Crystal record: RbLiPbF6 (P312)

RbLiPbF6 was built from RbLiGeF6 (P312) by replacing Ge by Pb.

Method
Structure relaxed by HSE06 in the program VASP. Also run on that structure: G0W0@PBEsol (VASP). Relaxed separately: r2SCAN (VASP) and the machine-learned potential PET-MAD-S 1.6.

Computing times, on virtual CPUs of a shared Intel Xeon server
Method | k-points | One run
HSE06 (VASP) | 4×4×3 | not given
r2SCAN (VASP) | 6×6×4 | not given
MS2 (GPAW) | 6×6×4 | 2 min on 4 CPUs
r2SCANh (VASP) | 3×3×3 | not given
G0W0@PBEsol (VASP) | 4×4×3 | not given
evGW@r2SCAN (VASP) | 3×3×2 | not given
G0W0+BSE (VASP) | 4×4×3 | not given
PET-MAD-S 1.6 | n/a | under 1 s on 1 CPU
One run is the wall time to compute the 9-atom cell from scratch, at fixed geometry with those k-points, plus any analysis of its bands, orbitals and charges, which differs between methods. Semilocal runs correct the energies, forces and stresses of HSE06 (VASP) for a coarse k-mesh, and a single run's time leaves them out. The time of a method with +BSE in its name includes its semilocal bands and screening, but not the run whose gap it borrows.

The G0W0@PBEsol gap is rough, as its basis and k-mesh aren't fully converged. Spin-orbit coupling is left out of the properties listed below, though the crystal holds Pb. The HSE06 k-mesh is coarse, which can put its gap about 0.05 eV off.

Structure
Trigonal, P312 (No. 149), with a = 5.515 Å, c = 6.142 Å
Li 1d (1/3, 2/3, 1/2)
F 6l (0.6202, 0.0003, 0.313)
Pb 1f (2/3, 1/3, 1/2)
Rb 1a (0, 0, 0)

Rb has 6 F at 2.84 Å; Li has 6 F at 2.07 Å; Pb has 6 F at 2.07 Å.

Properties
Property | HSE06 | G0W0@PBEsol | r2SCAN | PET-MAD-S 1.6
Band gap (eV) | 5.79 | 7.25 | 4.32 | n/a
Formation energy (eV/atom) | −2.498 | n/a | −2.625 | −2.636
Volume per atom (Å³) | 17.98 | n/a | 17.47 | 17.71
Bulk modulus (GPa) | n/a | n/a | n/a | 26
Harmonic-mean electron mass (m_e) | 1.075 | n/a | 1.173 | n/a

In HSE06 the gap is nearly direct; the conduction edge is mainly Pb s and F p. evGW@r2SCAN tends to overestimate gaps. The self-consistent evGW@r2SCAN in the program VASP gives a band gap of 8.82 eV. LMBJ in the program VASP has no result, as it failed a test of convergence. Excitons were added by the Bethe-Salpeter equation (G0W0+BSE, in VASP), on PBEsol bands moved rigidly to the gap of G0W0@PBEsol. In tests, such excitons' binding energies lay up to 35% above those of published calculations. The ions are held still. In a polar crystal their screening weakens the real binding, at times severalfold if it is well under 1 eV. The equation's k-mesh and limited bands can put its refractive index 5% off, or 10% near the absorption edge. Too narrow a borrowed gap puts the excitons too low by as much, and an index too high. In G0W0+BSE, the lowest direct exciton's binding energy is 3.24 eV, the lowest bright exciton's energy is 4.60 eV and the mean refractive index at 589 nm is 1.48. The binding energy counts from the smallest direct gap, and that exciton is dark or weak.

Stability
At 0 K, PET-MAD-S 1.6 finds no imaginary vibration in a supercell of 72 atoms.